Orthorhombic Ru2Ni3Al5 from first principles

The starting structure is that of NiAl (Pm-3m), with 2/5 of the Ni replaced by Ru in one ordered arrangement.

How was it computed?
Our DFT code relaxed the cell in r2SCAN, with our DFT code's soft PAW datasets, plane waves to 500 eV, Gaussian smearing of 0.1 eV. That geometry also served for the hybrid HSE06 (our DFT code). A copy was also relaxed with PBEsol (our DFT code) and the machine-learned potential PET-OMat-S.

Computing times, on virtual CPUs of a shared Intel Xeon server
Method | k-points | One run
r2SCAN (our DFT code) | 11×8×8 | 89 s on 2 CPUs
r2SCAN (VASP) | 11×8×8 | not given
PBEsol (our DFT code) | 11×8×8 | 78 s on 2 CPUs
r2SCAN+rVV10 (our DFT code) | 11×8×8 | 1.7 min on 1 CPU
HSE06 (our DFT code) | 10×8×8 | 1.8 min on 12 CPUs
HISS (our DFT code) | 10×8×8 | 87 s on 12 CPUs
PET-OMat-S | n/a | under 1 s on 1 CPU
One run is the wall time to compute the 10-atom cell from scratch, at fixed geometry with those k-points, plus any analysis of its bands, orbitals and charges, which differs between methods.

The properties listed below are for a state with no moment on Ni. HSE06 tends to make a metal's bands too wide and its moments too large, so a GGA is often nearer to measurement. The density of states is a broadened average over interpolated bands, and can be 20% or more from the value at the Fermi level itself.

Where are the atoms?
data_Ru2Ni3Al5
_symmetry_space_group_name_H-M 'Cmmm'
_symmetry_Int_Tables_number 65
_cell_length_a 4.058
_cell_length_b 20.328
_cell_length_c 3.008
_cell_angle_alpha 90
_cell_angle_beta 90
_cell_angle_gamma 90
loop_
_atom_site_label
_atom_site_fract_x
_atom_site_fract_y
_atom_site_fract_z
Al1 0 0.0972 0.5
Al2 0 0.5 0.5
Al3 0 0.2997 0.5
Ni1 0 0.4041 0
Ni2 0 0 0
Ru1 0 0.1952 0

What does the calculation predict?
Property | r2SCAN | HSE06 | PBEsol | PET-OMat-S
Formation energy (eV/atom) | −0.722 | n/a | −0.678 | −0.676
Volume per atom (Å³) | 12.41 | n/a | 12.36 | 12.69
Bulk modulus (GPa) | n/a | n/a | n/a | 171
Density of states at E_F (states/eV per atom) | 0.45 | 0.32 | 0.47 | n/a
Highest phonon at Γ (cm⁻¹) | n/a | n/a | 396 | 385

It has no band gap in r2SCAN, and the states at the Fermi level are mainly Ni d and Ru d. It has none in HSE06 or HISS either.

What is known of its stability?
At 0 K, PBEsol finds almost no stiffness against one strain.